ScTiGe4 (Amm2)

The starting structure is a calculated one, made by putting other elements into a structure from the Materials Project or the Crystallography Open Database and relaxing it with the learned potential PET-OMat.

r2SCAN: meta-GGA DFT (our DFT code), gave the structure
PBEsol: plane-wave DFT (our DFT code), relaxed for itself
MACE-MPA-0: machine-learned potential, relaxed for itself

Computing times, on virtual CPUs of a shared AMD EPYC server
Method | k-points | One run
r2SCAN (our DFT code) | 9×9×9 | 1.7 min on 1 CPU
r2SCAN (VASP) | 9×9×9 | not given
PBEsol (our DFT code) | 9×9×9 | 71 s on 1 CPU
r2SCAN (our DFT code, second run) | 9×9×9 | 49 s on 1 CPU
HSE06 (our DFT code) | 9×9×9 | 80 s on 8 CPUs
MACE-MPA-0 | n/a | under 1 s on 1 CPU
One run is the wall time to compute the 6-atom cell from scratch, at fixed geometry with those k-points, plus any analysis of its bands, orbitals and charges, which differs between methods.

The density of states is a broadened average over interpolated bands, and can be 20% or more from the value at the Fermi level itself.

The crystal is orthorhombic (Amm2). Its primitive cell in fractional coordinates:
a, b, c = 3.726, 3.746, 7.619 Å; α, β, γ = 104.23°, 90°, 90°
Sc 0 0.9996 0.9991
Ti 0.5 0.2088 0.4175
Ge 0 0.3492 0.6984
Ge 0 0.6678 0.3356
Ge 0.5 0.5518 0.1037
Ge 0.5 0.8494 0.6987

Property | r2SCAN | PBEsol | MACE-MPA-0
Formation energy (eV/atom) | −0.503 | −0.590 | −0.493
Volume per atom (Å³) | 17.18 | 16.68 | 17.25
Bulk modulus (GPa) | n/a | 103 | 88
Density of states at E_F (states/eV per atom) | 0.32 | 0.33 | n/a
Shear modulus (GPa) | n/a | 75 | 70
Debye temperature from elasticity (K) | n/a | 442 | 430
Highest phonon at Γ (cm⁻¹) | n/a | 284 | 262

It has no band gap in r2SCAN, and the states at the Fermi level are mainly Ti d, Ge p and Sc d. It has none in HSE06 either.

At 0 K, PBEsol finds no imaginary vibration at the zone centre.